BaSrMg4O6 (C2/m)

This crystal was modelled from SrCa2O3 (P-3m1) by replacing 50% of the Sr by Ba in an ordered pattern, then replacing Ca by Mg.

Structure relaxed by PBEsol in the program Quantum ESPRESSO. Also run on that structure: G0W0@HSE06 (VASP). Relaxed separately: the machine-learned potential PET-OMat-S.

Computing times, on virtual CPUs of a shared Intel Xeon server
Method | k-points | One run
PBEsol (Quantum ESPRESSO) | 9×6×9 | 2.7 min on 16 CPUs
HSE06 (VASP) | 5×3×5 | not given
G0W0@HSE06 (VASP) | 3×2×3 | not given
evGW0@PBEsol (VASP) | 3×2×3 | not given
PET-OMat-S | n/a | under 1 s on 1 CPU
One run is the wall time to compute the 12-atom cell from scratch, at fixed geometry with those k-points, plus any analysis of its bands, orbitals and charges, which differs between methods.

The G0W0@HSE06 k-mesh misses a band edge, which was reached by a step of 0.58 eV along the PBEsol bands.

The crystal is monoclinic (C2/m). Its primitive cell in extended XYZ format, in Å:
12
Lattice="-3.2334 0 0 0 5.613 -0.0051 -1.6167 -2.7993 -8.0874" pbc="T T T"
O -1.617 2.775 -4.064
O -3.233 0.039 -4.028
O -1.617 4.622 -1.75
O -3.233 1.934 -1.66
O -3.233 -1.808 -6.342
O -1.617 0.88 -6.433
Mg -1.617 -0.918 -5.233
Mg -3.233 1.865 -5.215
Mg -3.233 3.732 -2.86
Mg -1.617 0.949 -2.877
Ba 0 0 0
Sr -1.617 2.807 -0.003

At 0 K, PET-OMat-S finds no imaginary vibration in a supercell of 24 atoms.

Property | Method and value
Band gap (eV) | PBEsol gives 2.22, G0W0@HSE06 gives 4.47
Formation energy (eV/atom) | PBEsol gives −2.512
Volume per atom (Å³) | PBEsol gives 12.24, PET-OMat-S gives 12.74
Bulk modulus (GPa) | PET-OMat-S gives 109

In PBEsol the gap is indirect; the valence edge is mainly O p; the conduction edge is mainly Ba d and Sr d. The self-consistent evGW0@PBEsol in the program VASP gives a band gap of 4.32 eV.